NaLaVO4 (I4mm)

This crystal was derived from NaLuVO4 (I4mm; itself made from Eu2TiO4 by substitution) by replacing Lu by La.

VASP relaxed the cell in PBE, with PBE PAW potentials (O, Na_pv, V_sv, La), a 520 eV cutoff, Gaussian smearing of 0.1 eV. A copy was also relaxed with the machine-learned potential PET-OMat-S.

Computing times, on virtual CPUs of a shared server
Method | k-points | One run
PBE (VASP) | 10×10×10 | 2.5 min on 4 CPUs
r2SCAN (VASP) | 10×10×10 | 16 min on 4 CPUs
PET-OMat-S | n/a | under 1 s on 1 CPU
One run is the wall time to compute the 7-atom cell from scratch, at fixed geometry with those k-points, plus any analysis of its bands, orbitals and charges, which differs between methods.

A machine-learned potential finds that this structure, once disturbed, distorts and gains at least 5 meV per atom. The density of states is a broadened average over interpolated bands, and can be 20% or more from the value at the Fermi level itself. PBE often misses the gap of magnetic compounds like this one. Bulk NaLaVO4 was computed with parallel spins. At its relaxed geometry under PBE, one antiparallel start ends about 60 meV per magnetic atom higher, and no other order was tried.

The crystal is tetragonal (I4mm). Its primitive cell in JSON:
{"lattice_angstrom": [[0.0, -3.7983, 0.0], [-3.7983, 0.0, 0.0], [1.8992, -1.8992, -6.131]], "species": ["O", "O", "O", "O", "Na", "V", "La"], "fractional": [[0.1615, 0.8385, 0.6771], [0.8361, 0.1639, 0.3279], [0.4964, 0.0036, 0.0071], [0.9964, 0.5036, 0.0071], [0.6455, 0.3545, 0.709], [0.0115, 0.9885, 0.977], [0.3526, 0.6474, 0.2948]]}

At 0 K, PET-OMat-S finds it unstable, with imaginary vibration in a supercell of 56 atoms (down to 92i cm⁻¹).

Property | PBE | PET-OMat-S
Formation energy (eV/atom) | −2.662 | n/a
Spin moment per atom (μB) | 0.12 | n/a
Volume per atom (Å³) | 12.64 | 13.09
Bulk modulus (GPa) | n/a | 122
Density of states at E_F (states/eV per atom) | 0.51 | n/a

It has no band gap in PBE, and the states at the Fermi level are mainly V d.